Magnetic moments of Cs2KMnF6 (I4/mmm)

The starting structure is Materials Project mp-560861.

Method
VASP relaxed the atoms and the lattice in PBE+U, with PBE PAW potentials (F, K_sv, Mn_pv, Cs_sv), a 520 eV cutoff, Gaussian smearing of 0.05 eV, U = 3.9 eV on Mn d and 5×5×5 k-points along the computed cell's own vectors. r2SCAN was run once at that geometry, with no U, from the same starting spins. The spins are collinear and spin–orbit coupling is left out, so no moment has an orbital part. An atom's moment is the part within a sphere round it, so the atoms' moments needn't add up to the cell's. In a test, such moments on V to Ni lay typically 0.2 to 0.4 μB from measured ordered moments. In a test, a search of spin orders like the one below ended with antiparallel spins for three in four known antiferromagnets, and with parallel ones for seven in eight ferromagnets.

Computing times, on virtual CPUs of a shared Intel Xeon server
Method | k-points | Work | Runs | Total CPU time
PBE+U (VASP) | 5×5×5 | 1 cell of 10 atoms, relaxed | 6 | 3.7 h
r2SCAN (VASP) | 5×5×5 | 1 cell of 10 atoms, fixed geometry | 1 | 25 min
A total includes any relaxation, mostly from another method's geometry, and further runs for band edges, spin states, other properties or references, whose cells and meshes can differ.

The PBE+U formation energy is against the pure elements, each relaxed by the same method but with no U on Mn. It includes the fitted corrections of Wang et al. (2021) that the Materials Project uses: −0.462 eV for each F and −1.668 eV for each Mn. In a test on known compounds, such values lay typically 0.05 eV per atom from measured enthalpies, and over 0.18 in one case of ten. It doesn't show whether the crystal is stable against other compounds.

Results
Net spin moment of the 10-atom cell: PBE+U gives 4.00 μB, r2SCAN gives 4.00 μB
Formation energy: PBE+U gives −3.010 eV/atom
Volume: PBE+U gives 19.57 Å³ per atom

In PBE+U the state given has parallel spins, and a gap at the computed k-points. Its spins started with sizes of 5 μB on Mn. The crystal was first relaxed from a start with parallel spins, and two other patterns of signs were then tried at that geometry. The first state is the one given. The nearest other had antiparallel spins that cancel, and lay within 1 meV per atom of Mn of it, above or below. So small a difference leaves the true order open. The relaxation kept the symmetry of the atoms and their starting spins. Any distortions of under 0.02 Å were then averaged out.

Structure
The crystal is tetragonal (I4/mmm). Its 10-atom cell in POSCAR format:
Cs2KMnF6
1.0
-3.2095 3.2095 4.749
3.2095 -3.2095 4.749
3.2095 3.2095 -4.749
F K Mn Cs
6 1 1 2
Direct
0.7751 0.7751 0
0.2249 0.2249 0
0.7896 0.7896 0.5792
0.7896 0.2104 0
0.2104 0.2104 0.4208
0.2104 0.7896 0
0.5 0.5 0
0 0 0
0.75 0.25 0.5
0.25 0.75 0.5

Spin moments in μB, in the same order of atoms:
PBE+U: 0.05 0.05 0.00 0.00 0.00 0.00 0.00 3.82 0.00 0.00
r2SCAN: 0.06 0.06 0.01 0.01 0.01 0.01 0.00 3.74 0.00 0.00

Experiment
The measured lattice constant a is 6.319 Å (Xu et al., 2000), while PBE+U gives 6.419 Å. The measured lattice constant c is 9.257 Å (Xu et al., 2000), while PBE+U gives 9.498 Å.